Relaxed structures: Zn3P2

In Zn3P2, every P atom was replaced by As or Sb. Each began in the structure of Zn3P2, and the atoms and the lattice relaxed within its symmetry.

Zn3P2 (P42/nmc), relaxed in LDA (CP2K):
{"group": "P4_2/nmc", "origin": 2, "cell": {"a": 7.926, "c": 11.129}, "sites": [["P", "4c", 0.25, 0.75, 0.5012], ["P", "4d", 0.25, 0.25, 0.0037], ["P", "8f", 0.0017, 0.5017, 0.25], ["Zn", "8g", 0.0021, 0.75, 0.3939], ["Zn", "8g", 0.029, 0.25, 0.8648], ["Zn", "8g", 0.0291, 0.75, 0.8606]]}

Zn3As2 (P42/nmc), relaxed in r2SCAN (VASP):
{"group": "P4_2/nmc", "origin": 2, "cell": {"a": 8.322, "c": 11.721}, "sites": [["As", "4c", 0.25, 0.75, 0.5005], ["As", "4d", 0.25, 0.25, 0.0032], ["As", "8f", 0.0011, 0.5011, 0.25], ["Zn", "8g", 0.0015, 0.75, 0.3946], ["Zn", "8g", 0.0291, 0.75, 0.8617], ["Zn", "8g", 0.0295, 0.25, 0.8631]]}

Zn3As2 (P42/nmc), relaxed in LDA (CP2K):
{"group": "P4_2/nmc", "origin": 2, "cell": {"a": 8.214, "c": 11.517}, "sites": [["As", "4c", 0.25, 0.75, 0.0029], ["As", "4d", 0.25, 0.25, 0.0015], ["As", "8f", 0.0031, 0.5031, 0.75], ["Zn", "8g", 0.0003, 0.75, 0.39], ["Zn", "8g", 0.0219, 0.75, 0.8689], ["Zn", "8g", 0.0242, 0.25, 0.8613]]}

Zn3Sb2 (P42/nmc), unstable to distortion according to a learned potential, relaxed in r2SCAN (VASP):
{"group": "P4_2/nmc", "origin": 2, "cell": {"a": 9.022, "c": 12.141}, "sites": [["Sb", "4c", 0.25, 0.75, 0.0364], ["Sb", "4d", 0.25, 0.25, 0.0019], ["Sb", "8f", 0.0167, 0.5167, 0.75], ["Zn", "8g", 0.0135, 0.25, 0.6249], ["Zn", "8g", 0.0374, 0.25, 0.8503], ["Zn", "8g", 0.0448, 0.75, 0.8831]]}

Zn3Sb2 (P42/nmc), unstable to distortion according to a learned potential, relaxed in LDA (CP2K):
{"group": "P4_2/nmc", "origin": 2, "cell": {"a": 8.912, "c": 11.822}, "sites": [["Sb", "4c", 0.25, 0.75, 0.0447], ["Sb", "4d", 0.25, 0.25, 0.0023], ["Sb", "8f", 0.0204, 0.5204, 0.75], ["Zn", "8g", 0.0166, 0.25, 0.63], ["Zn", "8g", 0.0366, 0.25, 0.8499], ["Zn", "8g", 0.0456, 0.75, 0.8883]]}

Zn3As2 (P42/nmc), held on the lattice of Zn3P2, relaxed in r2SCAN (VASP):
{"group": "P4_2/nmc", "origin": 2, "cell": {"a": 8.033, "c": 11.319}, "sites": [["As", "4c", 0.25, 0.75, 0.5222], ["As", "4d", 0.25, 0.25, 0.0004], ["As", "8f", 0.0074, 0.5074, 0.25], ["Zn", "8g", 0.0059, 0.75, 0.8545], ["Zn", "8g", 0.0105, 0.75, 0.3994], ["Zn", "8g", 0.0108, 0.25, 0.8742]]}

Zn3As2 (P42/nmc), held on the lattice of Zn3P2, relaxed in LDA (CP2K):
{"group": "P4_2/nmc", "origin": 2, "cell": {"a": 7.925, "c": 11.129}, "sites": [["As", "4c", 0.25, 0.75, 0.5432], ["As", "4d", 0.25, 0.25, 0.4949], ["As", "8f", 0.0135, 0.5135, 0.25], ["Zn", "8g", 0.0067, 0.75, 0.1166], ["Zn", "8g", 0.0145, 0.25, 0.1528], ["Zn", "8g", 0.0167, 0.75, 0.4077]]}
